Tetragonal Ir8Co from first principles

The starting structure is a calculated one from the Alexandria database (agm002263963).

Our DFT code relaxed the cell in r2SCAN, with our DFT code's soft PAW datasets, plane waves to 500 eV, Gaussian smearing of 0.1 eV. That geometry also served for PBEsol+SOC (VASP). A copy was also relaxed with the hybrid HSE06 (our DFT code) and PBEsol (our DFT code).

Computing times, on virtual CPUs of a shared AMD EPYC server
Method | k-points | One run
r2SCAN (our DFT code) | 9×9×9 | 1.9 min on 1 CPU
PBEsol (our DFT code) | 9×9×9 | 76 s on 1 CPU
PBEsol+SOC (VASP) | 9×9×9 | not given
v2-sregTM (VASP) | 9×9×9 | not given
r2SCAN (our DFT code, second run) | 9×9×9 | 2 min on 2 CPUs
HSE06 (our DFT code) | 9×9×9 | 1.9 min on 16 CPUs
PBEsol+DMFT (w2dynamics) | 10×10×10 | not given
One run is the wall time to compute the 9-atom cell from scratch, at fixed geometry with those k-points, plus any analysis of its bands, orbitals and charges, which differs between methods. DMFT's k-points and times are for primitive cells, which can have fewer atoms, and one run covers its bands and all the iterations of its loop.

The properties listed below are for a state with no moment on Co. HSE06 tends to make a metal's bands too wide and its moments too large, so a GGA is often nearer to measurement. The density of states is a broadened average over interpolated bands, and can be 20% or more from the value at the Fermi level itself.

The crystal is tetragonal (I4/mmm). Its primitive cell in POSCAR format:
Ir8Co
1.0
-4.0379 4.0379 1.9052
4.0379 -4.0379 1.9052
4.0379 4.0379 -1.9052
Co Ir
1 8
Direct
0 0 0
0.3347 0.3347 0.6694
0.6653 0.6653 0.3306
0.3347 0.6653 0
0.6653 0.3347 0
0 0.3319 0.3319
0 0.6681 0.6681
0.3319 0 0.3319
0.6681 0 0.6681

Property | r2SCAN | HSE06 | PBEsol | PBEsol+SOC
Formation energy (eV/atom) | 0.052 | 0.121 | 0.020 | n/a
Volume per atom (Å³) | 13.81 | 13.59 | 13.66 | n/a
Bulk modulus (GPa) | 366 | n/a | 375 | n/a
Density of states at E_F (states/eV per atom) | 0.94 | 0.71 | 0.99 | 1.03
Shear modulus (GPa) | 225 | n/a | 230 | n/a
Debye temperature from elasticity (K) | 447 | n/a | 451 | n/a
Highest phonon at Γ (cm⁻¹) | n/a | 214 | 207 | n/a

It has no band gap in r2SCAN, and the states at the Fermi level are mainly Ir d. It has none in HSE06 either. The tight-binding model GFN1-xTB disagrees on the shear modulus, giving 91 GPa. Dynamical mean-field theory (PBEsol+DMFT in w2dynamics; U = 7.3 eV and J = 0.88 eV on Co d) describes the paramagnet at 600 K. Such results depend on U and J. The paramagnet is a Fermi liquid. It has a mass enhancement of 1.1 and no large unscreened d moment.

At 0 K, PBEsol finds no imaginary vibration at the zone centre. In r2SCAN it is unstable against its elements.